Relaxed structures: AgNCO

In AgNCO, one Ag atom in 8 was replaced by Ca, Ni or In. All runs used one cell of 32 atoms, in which the atoms and the lattice relaxed.

AgNCO (P21/m), relaxed in rVV10:
{"group": "P2_1/m", "cell": {"a": 3.317, "b": 6.418, "c": 5.655, "beta": 90.7}, "sites": [["Ag", "2a", 0, 0, 0], ["C", "2e", 0.2935, 0.25, 0.4283], ["N", "2e", 0.1474, 0.25, 0.2313], ["O", "2e", 0.4385, 0.25, 0.6234]]}

Ca substituting for Ag in AgNCO (P21/m), 1 in 8, spin-polarized, relaxed in rVV10:
32
Lattice="0.6141 6.1801 -5.5762 0.5805 -6.5553 -6.1118 -6.0801 -0.2241 -5.0873" pbc="T T T"
N -4.163 -1.726 -14.746
C -4.128 -2.018 -13.601
N -2.685 1.036 -12.808
O -4.068 -2.317 -12.407
Ag -2.144 -0.393 -11.31
Ag -2.689 2.605 -11.236
Ag -5.166 5.619 -10.521
O -0.221 1.53 -10.212
N -1.603 -1.823 -9.811
N -5.324 -1.599 -9.657
O -3.922 -4.552 -9.485
C -0.161 1.231 -9.018
O -3.534 1.273 -8.863
C -1.603 4.327 -8.8
C -1.29 -2.099 -8.687
C -4.699 -1.581 -8.623
C -3.612 -4.868 -8.356
N -0.126 0.939 -7.874
C -3.265 1.442 -7.708
O -0.98 -2.415 -7.558
O -4.084 -1.624 -7.593
O -1.335 4.496 -7.644
N 0.422 -5.368 -7.386
N -3.02 1.607 -6.532
Ca 0.589 -3.371 -5.978
Ag 0.298 0.149 -5.987
Ag 0.606 2.996 -5.71
Ag -2.741 -0.206 -5.466
Ag -2.179 3.163 -5.272
N -2.462 -2.018 -4.399
O -1.399 1.212 -3.339
C -0.784 1.169 -2.309

Ni substituting for Ag in AgNCO (P21/m), 1 in 8, spin-polarized, relaxed in rVV10:
32
Lattice="-0.3701 6.1387 -5.4235 0.188 -6.4099 -5.7291 -6.7671 0.1574 -5.6934" pbc="T T T"
C -5.972 -1.814 -14.357
O -5.602 -1.896 -13.212
N -4.128 1.493 -12.438
Ag -6.468 -6.192 -11.338
Ag -3.489 -3.303 -11.324
Ag -3.52 -0.125 -11.211
N -6.269 -1.709 -10.154
N -2.912 -1.742 -9.985
N -6.518 4.685 -9.775
O -4.675 -4.802 -9.234
O -5.063 1.473 -9.162
O -1.439 1.647 -9.21
C -5.819 -1.578 -9.035
C -2.461 -1.664 -8.867
C -2.696 4.666 -8.607
C -4.209 -4.724 -8.132
C -4.532 1.494 -8.086
C -1.069 1.564 -8.066
O -5.361 -1.438 -7.938
O -1.996 -1.586 -7.765
O -2.165 4.687 -7.532
N -3.987 1.527 -7.009
N -0.71 1.475 -6.918
N -0.401 -4.679 -6.845
Ni 0.048 -3.273 -5.653
Ag -3.181 -3.085 -5.674
Ag -0.202 -0.196 -5.661
Ag -3.429 0.011 -5.635
Ag -0.231 3.002 -5.5
N -2.871 -1.505 -4.261
O -1.497 1.46 -3.332
C -1.039 1.599 -2.235

In substituting for Ag in AgNCO (P21/m), 1 in 8, relaxed in rVV10:
32
Lattice="0.1026 6.6414 -5.5258 0.2587 -6.8219 -5.7263 -6.3937 -0.0102 -5.4233" pbc="T T T"
C -5.168 -1.877 -14.279
O -4.712 -1.838 -13.168
N -3.323 1.514 -12.435
Ag -2.926 -0.14 -11.151
Ag -2.888 -3.481 -11.124
Ag -6.169 0.121 -10.931
N -2.529 -1.795 -9.867
N -5.895 4.895 -9.663
N -5.782 -1.333 -9.499
O -4.439 -5.194 -9.094
O -1.14 1.557 -9.133
O -4.351 1.829 -8.956
C -2.017 -1.764 -8.77
C -2.162 4.789 -8.743
C -5.248 -1.524 -8.441
C -3.937 -5.159 -8.006
C -0.684 1.596 -8.023
C -3.948 1.752 -7.832
O -1.515 -1.729 -7.682
O -1.76 4.712 -7.619
O -4.73 -1.786 -7.379
N -0.215 1.645 -6.912
N -3.536 1.684 -6.693
In 0.22 -3.456 -5.676
Ag -3.067 -3.442 -5.652
Ag 0.142 3.276 -5.576
Ag 0.058 6.42 -5.644
Ag -3.107 -0.05 -5.525
N -2.677 -1.784 -4.356
O -1.483 1.686 -3.671
C -0.965 1.423 -2.608
N -0.431 1.233 -1.551
